Pd3NiCu2 (P4/mmm)

The starting structure is a calculated one from the Alexandria database (agm003410833).

How was it computed?
Structure relaxed by PBEsol in the program VASP. Also run on that structure: MS0 (VASP). Relaxed separately: r2SCAN (VASP).

Computing times, on virtual CPUs of a shared Intel Xeon server
Method | k-points | One run
PBEsol (VASP) | 12×12×4 | not given
MS0 (VASP) | 12×12×4 | not given
r2SCAN (VASP) | 12×12×4 | not given
PBEsol+DMFT (w2dynamics) | 16×16×6 | 11 min on 16 CPUs
One run is the wall time to compute the 6-atom cell from scratch, at fixed geometry with those k-points, plus any analysis of its bands, orbitals and charges, which differs between methods. DMFT's k-points and times are for primitive cells, which can have fewer atoms, and one run covers its bands and all the iterations of its loop.

MS0 is the first meta-GGA “made simple”. The density of states is a broadened average over interpolated bands, and can be 20% or more from the value at the Fermi level itself. Bulk Pd3NiCu2 was computed with parallel spins. At its relaxed geometry under PBEsol, the lower of two antiparallel starts ends within 15 meV per magnetic atom, so the true order is left open.

Where are the atoms?
data_Pd3NiCu2
_symmetry_space_group_name_H-M 'P4/mmm'
_symmetry_Int_Tables_number 123
_cell_length_a 2.926
_cell_length_b 2.926
_cell_length_c 9.029
_cell_angle_alpha 90
_cell_angle_beta 90
_cell_angle_gamma 90
loop_
_atom_site_label
_atom_site_fract_x
_atom_site_fract_y
_atom_site_fract_z
Ni1 0 0 0
Cu1 0 0 0.3324
Pd1 0.5 0.5 0.5
Pd2 0.5 0.5 0.1637

What is known of its stability?
At 0 K, PBEsol finds no imaginary vibration at the zone centre.

What does the calculation predict?
Formation energy (eV/atom): PBEsol gives −0.046
Spin moment per atom (μB): PBEsol gives 0.22, MS0 gives 0.27, r2SCAN gives 0.24
Volume per atom (Å³): PBEsol gives 12.88, r2SCAN gives 13.18
Bulk modulus (GPa): PBEsol gives 191, r2SCAN gives 179
Density of states at E_F (states/eV per atom): PBEsol gives 0.87, MS0 gives 0.50, r2SCAN gives 0.59

It has no band gap in PBEsol, and the states at the Fermi level are mainly Ni d and Pd d. The machine-learned potential SevenNet-l3i5 has no result, as it relaxes the parent to another structure. The force field EAM has no result, as it relaxes the crystal to another structure. Dynamical mean-field theory (PBEsol+DMFT in w2dynamics; U = 8.5 eV and J = 0.93 eV on Ni d; U = 5.1 eV and J = 0.7 eV on Pd d) describes the paramagnet at 600 K. Such results depend on U and J. The paramagnet is a metal whose carriers scatter off the localised d electrons of Ni, so no mass enhancement is given. It has unscreened d moments of up to 0.9 μB.